Crystal record: Al5PSb4 (I-4)

This crystal was built from Ga5PSb4 (I-4; itself made from GaSb by substitution) by replacing Ga by Al.

We optimised the atoms and lattice with plane-wave r2SCAN in our DFT code, keeping the symmetry. We then ran the hybrid HSE06 (VASP) on the result.

Computing times, on virtual CPUs of a shared AMD EPYC server
Method | k-points | One run
r2SCAN (our DFT code) | 5×5×5 | 72 s on 1 CPU
SCAN (GPAW) | 5×5×5 | not given
LMBJ (VASP) | 5×5×5 | not given
B3PW91 (VASP) | 3×3×3 | not given
HSE06 (VASP) | 3×3×3 | not given
One run is the wall time to compute the 10-atom cell from scratch, at fixed geometry with those k-points, plus any analysis of its bands, orbitals and charges, which differs between methods.

Spin-orbit coupling is left out of the properties listed below, though the crystal holds Sb. The formation energy's elemental references include orthorhombic P. For the thermal conductivity, force constants were fitted to randomly displaced supercells, with k-meshes of their own, for the phonons' Boltzmann equation with three-phonon, four-phonon and isotope scattering. The crystal is perfect, ordered and at its 0 K volume, and conduction and scattering by electrons are left out. With r2SCAN or PBEsol, half of about 90 measured crystals came within a fifth and nine in ten within a factor of 2, not counting the softest and most anharmonic, for which no value is given. A random alloy can conduct several times less than an ordered one, and tens of times less if its masses differ widely. A learned potential lacks long-range dipole forces, and is typically 10 to 25% from DFT.

Method | Band gap (eV) | Formation energy (eV/atom) | Volume per atom (Å³) | Mean lattice thermal conductivity at 300 K (W/(m K))
r2SCAN | 1.51 | −0.343 | 27.39 | 32.7
HSE06 | 1.79 | n/a | n/a | n/a

In r2SCAN the gap is indirect; the valence edge is mainly Sb p; the conduction edge is mainly Al p and Sb s. The machine-learned potential PET-OMat-S+D3(BJ) disagrees on the formation energy, giving −0.149 eV/atom. PBEsol in our DFT code disagrees on the formation energy, giving −0.195 eV/atom.

At 0 K, r2SCAN finds no imaginary vibration at the zone centre.

The crystal is tetragonal (I-4). Its primitive cell in fractional coordinates:
a, b, c = 7.383, 7.383, 7.383 Å; α, β, γ = 99.61°, 99.61°, 131.77°
P 0.25 0.75 0.5
Al 0.9309 0.7094 0.5937
Al 0.6629 0.0691 0.7785
Al 0.5 0.5 0
Al 0.2906 0.8843 0.2215
Al 0.1157 0.3371 0.4063
Sb 0.8518 0.5451 0.8954
Sb 0.6497 0.9564 0.1046
Sb 0.4549 0.3503 0.3067
Sb 0.0436 0.1482 0.6933